Relaxed structures: GaAl2P2Sb

A uniaxial stress strained GaAl2P2Sb along [0001]. Positive strain is tensile. Indices refer to the conventional cell of the ordered crystal (P3m1). The atoms and the rest of the lattice relaxed, so that the only stress is the imposed one.

GaAl2P2Sb (P3m1), relaxed in LDA (CP2K):
{"group": "P3m1", "cell": {"a": 3.987, "c": 9.784}, "sites": [["Al", "1b", "1/3", "2/3", 0.3324], ["Al", "1c", "2/3", "1/3", 0.6468], ["Ga", "1a", 0, 0, 0.0213], ["P", "1a", 0, 0, 0.2604], ["P", "1b", "1/3", "2/3", 0.5738], ["Sb", "1c", "2/3", "1/3", 0.9155]]}

GaAl2P2Sb (P3m1), +1% uniaxial strain along [0001], relaxed in PBEsol (VASP):
{"group": "P3m1", "cell": {"a": 4.008, "c": 9.964}, "sites": [["Al", "1b", "1/3", "2/3", 0.3328], ["Al", "1c", "2/3", "1/3", 0.6467], ["Ga", "1a", 0, 0, 0.0227], ["P", "1a", 0, 0, 0.2598], ["P", "1b", "1/3", "2/3", 0.5729], ["Sb", "1c", "2/3", "1/3", 0.9151]]}

GaAl2P2Sb (P3m1), +1% uniaxial strain along [0001], relaxed in LDA (CP2K):
{"group": "P3m1", "cell": {"a": 3.979, "c": 9.881}, "sites": [["Al", "1b", "1/3", "2/3", 0.3328], ["Al", "1c", "2/3", "1/3", 0.6474], ["Ga", "1a", 0, 0, 0.0218], ["P", "1a", 0, 0, 0.2596], ["P", "1b", "1/3", "2/3", 0.5731], ["Sb", "1c", "2/3", "1/3", 0.9152]]}

GaAl2P2Sb (P3m1), +2% uniaxial strain along [0001], relaxed in PBEsol (VASP):
{"group": "P3m1", "cell": {"a": 4.0, "c": 10.063}, "sites": [["Al", "1b", "1/3", "2/3", 0.3332], ["Al", "1c", "2/3", "1/3", 0.6473], ["Ga", "1a", 0, 0, 0.0232], ["P", "1a", 0, 0, 0.2591], ["P", "1b", "1/3", "2/3", 0.5723], ["Sb", "1c", "2/3", "1/3", 0.9149]]}

GaAl2P2Sb (P3m1), +2% uniaxial strain along [0001], relaxed in LDA (CP2K):
{"group": "P3m1", "cell": {"a": 3.972, "c": 9.979}, "sites": [["Al", "1b", "1/3", "2/3", 0.3332], ["Al", "1c", "2/3", "1/3", 0.648], ["Ga", "1a", 0, 0, 0.0223], ["P", "1a", 0, 0, 0.259], ["P", "1b", "1/3", "2/3", 0.5725], ["Sb", "1c", "2/3", "1/3", 0.915]]}

GaAl2P2Sb (P3m1), +3% uniaxial strain along [0001], relaxed in PBEsol (VASP):
{"group": "P3m1", "cell": {"a": 3.993, "c": 10.161}, "sites": [["Al", "1b", "1/3", "2/3", 0.3336], ["Al", "1c", "2/3", "1/3", 0.6478], ["Ga", "1a", 0, 0, 0.0237], ["P", "1a", 0, 0, 0.2585], ["P", "1b", "1/3", "2/3", 0.5717], ["Sb", "1c", "2/3", "1/3", 0.9147]]}

GaAl2P2Sb (P3m1), +3% uniaxial strain along [0001], relaxed in LDA (CP2K):
{"group": "P3m1", "cell": {"a": 3.965, "c": 10.077}, "sites": [["Al", "1b", "1/3", "2/3", 0.3336], ["Al", "1c", "2/3", "1/3", 0.6485], ["Ga", "1a", 0, 0, 0.0228], ["P", "1a", 0, 0, 0.2583], ["P", "1b", "1/3", "2/3", 0.572], ["Sb", "1c", "2/3", "1/3", 0.9149]]}

GaAl2P2Sb (P3m1), +3% uniaxial strain along [0001], other dimensions held, relaxed in PBEsol (VASP):
{"group": "P3m1", "cell": {"a": 4.016, "c": 10.161}, "sites": [["Al", "1b", "1/3", "2/3", 0.3334], ["Al", "1c", "2/3", "1/3", 0.6475], ["Ga", "1a", 0, 0, 0.0233], ["P", "1a", 0, 0, 0.2587], ["P", "1b", "1/3", "2/3", 0.5719], ["Sb", "1c", "2/3", "1/3", 0.9152]]}

GaAl2P2Sb (P3m1), +3% uniaxial strain along [0001], other dimensions held, relaxed in LDA (CP2K):
{"group": "P3m1", "cell": {"a": 3.987, "c": 10.077}, "sites": [["Al", "1b", "1/3", "2/3", 0.3334], ["Al", "1c", "2/3", "1/3", 0.6483], ["Ga", "1a", 0, 0, 0.0224], ["P", "1a", 0, 0, 0.2585], ["P", "1b", "1/3", "2/3", 0.5722], ["Sb", "1c", "2/3", "1/3", 0.9153]]}
